Relaxed structures: ScSbO4

In ScSbO4, every Sc atom was replaced by Ga, In or Lu. Each began in the structure of ScSbO4, and the atoms and the lattice relaxed within its symmetry.

ScSbO4 (C2/m), relaxed in r2SCAN:
{"group": "C2/m", "cell": {"a": 13.051, "b": 3.918, "c": 6.744, "beta": 107.39}, "sites": [["O", "4i", 0.0559, 0, 0.3775], ["O", "4i", 0.1305, 0.5, 0.6877], ["O", "4i", 0.1314, 0, 0.9882], ["O", "4i", 0.2491, 0, 0.6538], ["Sb", "4i", 0.1025, 0, 0.6982], ["Sc", "4i", 0.1952, 0, 0.2824]]}

GaSbO4 (C2/m), relaxed in PBEsol:
{"group": "C2/m", "cell": {"a": 12.488, "b": 3.89, "c": 6.485, "beta": 107.33}, "sites": [["Ga", "4i", 0.1972, 0, 0.2975], ["O", "4i", 0.0605, 0, 0.3815], ["O", "4i", 0.1228, 0, 0.0094], ["O", "4i", 0.1399, 0.5, 0.701], ["O", "4i", 0.2408, 0.5, 0.3485], ["Sb", "4i", 0.1066, 0, 0.7148]]}

InSbO4 (C2/m), relaxed in r2SCAN:
{"group": "C2/m", "cell": {"a": 13.149, "b": 3.95, "c": 6.824, "beta": 106.43}, "sites": [["In", "4i", 0.1947, 0, 0.2778], ["O", "4i", 0.0569, 0, 0.3832], ["O", "4i", 0.121, 0, 0.9776], ["O", "4i", 0.1271, 0.5, 0.6861], ["O", "4i", 0.2479, 0, 0.6533], ["Sb", "4i", 0.1005, 0, 0.6968]]}

InSbO4 (C2/m), relaxed in PBEsol:
{"group": "C2/m", "cell": {"a": 13.202, "b": 3.972, "c": 6.802, "beta": 106.4}, "sites": [["In", "4i", 0.1955, 0, 0.279], ["O", "4i", 0.0575, 0, 0.3837], ["O", "4i", 0.1163, 0, 0.98], ["O", "4i", 0.1292, 0.5, 0.6894], ["O", "4i", 0.2481, 0, 0.6531], ["Sb", "4i", 0.1005, 0, 0.6985]]}

LuSbO4 (C2/m), relaxed in PBEsol:
{"group": "C2/m", "cell": {"a": 13.469, "b": 3.979, "c": 6.935, "beta": 107.11}, "sites": [["Lu", "4i", 0.1943, 0, 0.2765], ["O", "4i", 0.0545, 0, 0.3786], ["O", "4i", 0.1287, 0.5, 0.68], ["O", "4i", 0.1292, 0, 0.9731], ["O", "4i", 0.2436, 0, 0.6495], ["Sb", "4i", 0.1001, 0, 0.6907]]}

GaSbO4 (C2/m), held on the lattice of ScSbO4, relaxed in r2SCAN:
{"group": "C2/m", "cell": {"a": 13.051, "b": 3.918, "c": 6.743, "beta": 107.38}, "sites": [["Ga", "4i", 0.1941, 0, 0.2823], ["O", "4i", 0.0591, 0, 0.3813], ["O", "4i", 0.1293, 0, 0.998], ["O", "4i", 0.141, 0.5, 0.6973], ["O", "4i", 0.2428, 0.5, 0.3427], ["Sb", "4i", 0.1068, 0, 0.7072]]}

GaSbO4 (C2/m), held on the lattice of ScSbO4, relaxed in PBEsol:
{"group": "C2/m", "cell": {"a": 13.082, "b": 3.926, "c": 6.731, "beta": 107.44}, "sites": [["Ga", "4i", 0.1953, 0, 0.2882], ["O", "4i", 0.0591, 0, 0.3816], ["O", "4i", 0.1276, 0, 0.002], ["O", "4i", 0.1426, 0.5, 0.6996], ["O", "4i", 0.244, 0.5, 0.3487], ["Sb", "4i", 0.1064, 0, 0.7099]]}
